Relaxed structures: TaSbO5

Hydrostatic pressure was applied to TaSbO5. The atoms and the lattice relaxed at each pressure.

TaSbO5 (I4mm), at 5 GPa, relaxed in PBEsol (VASP):
{"group": "I4mm", "cell": {"a": 5.277, "c": 8.974}, "sites": [["O", "2a", 0, 0, 0.9995], ["O", "8c", 0.2491, 0.2491, 0.7484], ["Sb", "2a", 0, 0, 0.2112], ["Ta", "2a", 0, 0, 0.7956]]}

TaSbO5 (I4mm), at 10 GPa, relaxed in PBEsol (VASP):
{"group": "I4mm", "cell": {"a": 5.267, "c": 8.66}, "sites": [["O", "2a", 0, 0, 0.9999], ["O", "8c", 0.2493, 0.2493, 0.7479], ["Sb", "2a", 0, 0, 0.2169], ["Ta", "2a", 0, 0, 0.7915]]}

TaSbO5 (I4mm), at 15 GPa, relaxed in PBEsol (VASP):
{"group": "I4mm", "cell": {"a": 5.269, "c": 8.29}, "sites": [["O", "2a", 0, 0, 0.0002], ["O", "8c", 0.2496, 0.2496, 0.7474], ["Sb", "2a", 0, 0, 0.2248], ["Ta", "2a", 0, 0, 0.7855]]}

TaSbO5 (I4mm), at 20 GPa, relaxed in PBEsol (VASP):
{"group": "I4mm", "cell": {"a": 5.277, "c": 7.849}, "sites": [["O", "2a", 0, 0, 0.0005], ["O", "8c", 0.25, 0.25, 0.2466], ["Sb", "2a", 0, 0, 0.2362], ["Ta", "2a", 0, 0, 0.7768]]}
